Relaxed structures: Nb3SnS6

In Nb3SnS6, one Nb atom in 12 (site 2 of 2) was replaced by V, Sb or Ta. All runs used one cell of 40 atoms, in which the atoms and the lattice relaxed.

Nb3SnS6 (P6322), relaxed in HSE06:
{"group": "P6_322", "cell": {"a": 5.788, "c": 14.51}, "sites": [["Nb", "2a", 0, 0, 0], ["Nb", "4f", "1/3", "2/3", 0.501], ["S", "12i", 0.0004, 0.333, 0.3938], ["Sn", "2c", "1/3", "2/3", 0.25]]}

V substituting for Nb (site 2 of 2) in Nb3SnS6 (P6322), 1 in 12, relaxed in r2SCAN:
40
Lattice="5.8121 0 0 -2.906 5.0334 0 0 0 28.9018" pbc="T T T"
Nb 0 0 0.015
Nb 2.906 1.678 0.032
Nb 0 3.356 -0.003
S 0.966 1.675 1.569
S -1.939 3.359 1.569
S 0.973 5.033 1.569
Sn 0 3.356 3.624
S -0.931 1.73 5.735
S 1.874 3.362 5.735
S -0.943 4.975 5.735
Nb 0 0 7.239
Nb 2.906 1.678 7.216
V 0 3.356 7.245
S -0.937 1.732 8.743
S 1.875 3.355 8.743
S -0.937 4.979 8.743
Sn 2.906 1.678 10.792
S 3.878 0.003 12.878
S 0.969 1.674 12.878
S 3.871 3.357 12.878
Nb 0 0 14.43
Nb 2.906 1.678 14.448
Nb 0 3.356 14.413
S 0.966 1.675 15.985
S -1.938 3.36 15.985
S 0.973 5.032 15.985
Sn 0 3.356 18.05
S -0.966 1.675 20.121
S 1.938 3.359 20.121
S -0.972 5.032 20.121
Nb 0 0 21.674
Nb 2.906 1.678 21.658
Nb 0 3.356 21.691
S 1.933 0.001 23.228
S 4.845 1.674 23.228
S 1.94 3.359 23.228
Sn 2.906 1.678 25.294
S 3.879 0.001 27.364
S 0.968 1.674 27.364
S 3.872 3.358 27.364

V substituting for Nb (site 2 of 2) in Nb3SnS6 (P6322), 1 in 12, relaxed in PBEsol:
40
Lattice="5.735 0 0 -2.8675 4.9666 0 0 0 28.7254" pbc="T T T"
Nb 0 0 0.013
Nb 2.867 1.656 0.025
Nb 0 3.311 0.001
S 3.83 0.005 1.568
S 0.957 1.647 1.568
S 3.816 3.314 1.568
Sn 0 3.311 3.592
S -0.918 1.712 5.7
S 1.844 3.316 5.7
S -0.926 4.905 5.7
Nb 0 0 7.199
Nb 2.867 1.656 7.182
V 0 3.311 7.203
S -0.915 1.715 8.701
S 1.84 3.316 8.701
S -0.924 4.902 8.701
Sn 2.867 1.656 10.726
S 0.952 1.653 12.787
S -1.912 3.316 12.787
S 0.961 4.965 12.787
Nb 0 0 14.34
Nb 0 3.311 14.328
Nb 2.867 1.656 14.354
S 3.829 0.004 15.895
S 0.956 1.649 15.895
S 3.817 3.314 15.895
Sn 0 3.311 17.939
S 1.906 0.004 19.987
S 4.778 1.649 19.987
S 1.918 3.314 19.987
Nb 0 0 21.541
Nb 2.867 1.656 21.529
Nb 0 3.311 21.553
S -0.949 1.653 23.095
S 1.911 3.318 23.095
S -0.962 4.962 23.095
Sn 2.867 1.656 25.138
S 0.949 1.653 27.185
S -1.911 3.318 27.185
S 0.961 4.962 27.185

V substituting for Nb (site 2 of 2) in Nb3SnS6 (P6322), 1 in 12, relaxed in HSE06:
40
Lattice="5.7682 0 0 -2.8841 4.9954 0 0 0 28.9918" pbc="T T T"
Nb 0 0 0.015
Nb 2.884 1.665 0.029
Nb 0 3.33 0.001
S 0.959 1.663 1.56
S -1.924 3.333 1.56
S 0.965 4.995 1.56
Sn 0 3.33 3.637
S -0.922 1.723 5.767
S 1.853 3.336 5.767
S -0.931 4.932 5.767
Nb 2.884 1.665 7.241
Nb 0 0 7.259
V 0 3.33 7.264
S -0.927 1.723 8.754
S 1.855 3.331 8.754
S -0.928 4.937 8.754
Sn 2.884 1.665 10.809
S 3.847 0.003 12.932
S 0.963 1.662 12.932
S 3.842 3.33 12.932
Nb 0 0 14.476
Nb 2.884 1.665 14.49
Nb 0 3.33 14.462
S 0.959 1.663 16.022
S -1.924 3.334 16.022
S 0.965 4.994 16.022
Sn 0 3.33 18.107
S -0.959 1.663 20.199
S 1.923 3.333 20.199
S -0.964 4.994 20.199
Nb 0 0 21.743
Nb 2.884 1.665 21.73
Nb 0 3.33 21.757
S 1.919 0 23.289
S -0.96 1.662 23.289
S 1.925 3.333 23.289
Sn 2.884 1.665 25.371
S 3.848 0.001 27.463
S 0.961 1.662 27.463
S 3.843 3.332 27.463

Sb substituting for Nb (site 2 of 2) in Nb3SnS6 (P6322), 1 in 12, relaxed in r2SCAN:
40
Lattice="5.8953 0 0 -2.9477 5.1055 0 0 0 28.7528" pbc="T T T"
Nb 0 0 0.043
Nb 0 3.404 0.017
Nb 2.948 1.702 0.065
S 0.978 1.698 1.583
S -1.966 3.409 1.583
S 0.988 5.104 1.583
Sn 0 3.404 3.548
S 1.848 0.202 5.431
S 4.797 1.5 5.431
S 2.198 3.404 5.431
Nb 0 0 7.034
Nb 2.948 1.702 7.024
Sb 0 3.404 7.184
S 1.869 0.163 8.67
S 4.819 1.537 8.67
S 2.155 3.405 8.67
Sn 2.948 1.702 10.952
S 0.976 1.697 12.861
S -1.966 3.412 12.861
S 0.99 5.102 12.861
Nb 0 0 14.405
Nb 2.948 1.702 14.424
Nb 0 3.404 14.385
S 0.977 1.703 15.939
S -1.962 3.408 15.939
S 0.985 5.1 15.939
Sn 0 3.404 18.024
S -0.977 1.701 20.063
S 1.963 3.409 20.063
S -0.986 5.101 20.063
Nb 0 0 21.601
Nb 2.948 1.702 21.579
Nb 0 3.404 21.622
S 1.962 0.005 23.138
S 4.91 1.697 23.138
S 1.971 3.404 23.138
Sn 2.948 1.702 25.189
S 3.933 0.006 27.258
S 0.987 1.696 27.258
S 3.923 3.403 27.258

Sb substituting for Nb (site 2 of 2) in Nb3SnS6 (P6322), 1 in 12, relaxed in PBEsol:
40
Lattice="5.8151 0 0 -2.9075 5.036 0 0 0 28.5435" pbc="T T T"
Nb 0 0 0.045
Nb 0 3.357 0.025
Nb 2.908 1.679 0.063
S 3.885 0.004 1.583
S 0.969 1.67 1.583
S 3.869 3.362 1.583
Sn 0 3.357 3.549
S 1.819 0.208 5.384
S 4.726 1.472 5.384
S 2.178 3.357 5.384
Nb 0 0 7.007
Nb 2.908 1.679 6.999
Sb 0 3.357 7.093
S 1.843 0.157 8.636
S 4.757 1.518 8.636
S 2.122 3.361 8.636
Sn 2.908 1.679 10.829
S 0.957 1.675 12.753
S -1.936 3.369 12.753
S 0.978 5.028 12.753
Nb 0 0 14.294
Nb 2.908 1.679 14.307
Nb 0 3.357 14.279
S 3.88 0 15.828
S 0.967 1.675 15.828
S -1.94 3.361 15.828
Sn 0 3.357 17.877
S 1.933 0 19.905
S -0.967 1.674 19.905
S 1.941 3.362 19.905
Nb 0 0 21.441
Nb 2.908 1.679 21.425
Nb 0 3.357 21.458
S 1.933 0 22.978
S -0.967 1.674 22.978
S 1.941 3.362 22.978
Sn 2.908 1.679 25.011
S 3.881 0.001 27.051
S 0.968 1.674 27.051
S 3.873 3.361 27.051

Sb substituting for Nb (site 2 of 2) in Nb3SnS6 (P6322), 1 in 12, relaxed in HSE06:
40
Lattice="5.8526 0 0 -2.9263 5.0685 0 0 0 28.9242" pbc="T T T"
Nb 0 0 0.015
Nb 2.926 1.689 0.033
S 3.908 0 1.547
S 0.972 1.684 1.547
S -1.954 3.384 1.547
Sn 0 3.379 3.504
S 1.84 0.192 5.515
S 4.767 1.498 5.515
S 2.172 3.379 5.515
Nb 0 0 7.112
Nb 2.926 1.689 7.102
Sb 0 3.379 7.211
S 1.855 0.165 8.727
S 4.782 1.524 8.727
S 2.142 3.379 8.727
Sn 2.926 1.689 11.058
S 0.967 1.685 12.969
S -1.951 3.388 12.969
S 0.983 5.064 12.969
Nb 0 0 14.506
Nb 2.926 1.689 14.518
Nb 0 3.379 14.488
S 0.97 1.691 16.029
S -1.947 3.382 16.029
S 0.976 5.063 16.029
Sn 0 3.379 18.143
S -0.971 1.689 20.193
S 1.949 3.384 20.193
S -0.979 5.065 20.193
Nb 0 0 21.722
Nb 2.926 1.689 21.704
Nb 0 3.379 21.739
S 1.948 0.004 23.25
S 4.875 1.685 23.25
S 1.956 3.379 23.25
Sn 2.926 1.689 25.315
S 3.903 0.006 27.413
S 0.98 1.685 27.413
S 3.896 3.377 27.413
Nb 0 3.379 28.921

Ta substituting for Nb (site 2 of 2) in Nb3SnS6 (P6322), 1 in 12, relaxed in r2SCAN:
40
Lattice="5.8272 0 0 -2.9136 5.0465 0 0 0 28.9681" pbc="T T T"
Nb 2.914 1.682 0.01
S 0.968 1.679 1.545
S -1.944 3.369 1.545
S 0.976 5.046 1.545
Sn 0 3.364 3.585
S -0.961 1.693 5.699
S 1.928 3.368 5.699
S -0.967 5.032 5.699
Nb 0 0 7.246
Nb 2.914 1.682 7.229
Ta 0 3.364 7.265
S -0.964 1.687 8.795
S 1.934 3.368 8.795
S -0.97 5.038 8.795
Sn 2.914 1.682 10.897
S 3.889 0.001 12.936
S 0.969 1.678 12.936
S 3.882 3.368 12.936
Nb 0 0 14.489
Nb 2.914 1.682 14.505
Nb 0 3.364 14.471
S 0.968 1.68 16.038
S -1.943 3.368 16.038
S 0.975 5.045 16.038
Sn 0 3.364 18.109
S -0.968 1.68 20.174
S 1.943 3.368 20.174
S -0.975 5.045 20.174
Nb 0 0 21.725
Nb 2.914 1.682 21.707
Nb 0 3.364 21.742
S 1.939 0.002 23.275
S 4.856 1.678 23.275
S 1.946 3.367 23.275
Sn 2.914 1.682 25.341
S 3.888 0.002 27.411
S 0.971 1.678 27.411
S 3.882 3.366 27.411
Nb 0 3.364 28.944
Nb 0 0 28.961

Ta substituting for Nb (site 2 of 2) in Nb3SnS6 (P6322), 1 in 12, relaxed in PBEsol:
40
Lattice="5.7522 0 0 -2.8761 4.9816 0 0 0 28.7725" pbc="T T T"
Nb 2.876 1.661 0.006
S 3.841 0.005 1.544
S 0.96 1.653 1.544
S 3.828 3.324 1.544
Sn 0 3.321 3.568
S -0.954 1.665 5.649
S 1.911 3.323 5.649
S -0.958 4.975 5.649
Nb 0 0 7.196
Nb 2.876 1.661 7.184
Ta 0 3.321 7.211
S -0.949 1.663 8.747
S 1.911 3.329 8.747
S -0.962 4.972 8.747
Sn 2.876 1.661 10.815
S 0.951 1.657 12.839
S -1.917 3.329 12.839
S 0.965 4.977 12.839
Nb 0 0 14.391
Nb 2.876 1.661 14.402
Nb 0 3.321 14.378
S 3.84 0.004 15.94
S 0.959 1.654 15.94
S 3.829 3.324 15.94
Sn 0 3.321 17.986
S 1.912 0.003 20.028
S 4.793 1.654 20.028
S 1.923 3.324 20.028
Nb 0 0 21.578
Nb 2.876 1.661 21.566
Nb 0 3.321 21.591
S -0.953 1.657 23.128
S 1.917 3.327 23.128
S -0.964 4.978 23.128
Sn 2.876 1.661 25.171
S 0.953 1.658 27.216
S -1.917 3.327 27.216
S 0.964 4.978 27.216
Nb 0 0 28.765
Nb 0 3.321 28.754

Ta substituting for Nb (site 2 of 2) in Nb3SnS6 (P6322), 1 in 12, relaxed in HSE06:
40
Lattice="5.7867 0 0 -2.8933 5.0114 0 0 0 29.0464" pbc="T T T"
Nb 2.893 1.67 0.006
S 3.862 0 1.534
S 0.962 1.667 1.534
S -1.93 3.344 1.534
Sn 0 3.341 3.589
S -0.957 1.678 5.723
S 1.919 3.344 5.723
S -0.962 5.001 5.723
Nb 0 0 7.264
Nb 2.893 1.67 7.251
Ta 0 3.341 7.28
S -0.96 1.672 8.807
S 1.926 3.344 8.807
S -0.965 5.007 8.807
Sn 2.893 1.67 10.936
S 3.862 0 12.986
S 0.962 1.667 12.986
S -1.931 3.345 12.986
Nb 0 0 14.529
Nb 2.893 1.67 14.542
Nb 0 3.341 14.514
S 0.962 1.669 16.069
S -1.929 3.344 16.069
S 0.967 5.01 16.069
Sn 0 3.341 18.16
S -0.962 1.669 20.242
S 1.929 3.344 20.242
S -0.967 5.01 20.242
Nb 0 0 21.784
Nb 2.893 1.67 21.769
Nb 0 3.341 21.798
S 1.926 0.002 23.325
S 4.822 1.667 23.325
S 1.932 3.343 23.325
Sn 2.893 1.67 25.409
S 3.86 0.002 27.498
S 0.965 1.667 27.498
S 3.855 3.342 27.498
Nb 0 0 29.038
Nb 0 3.341 29.025
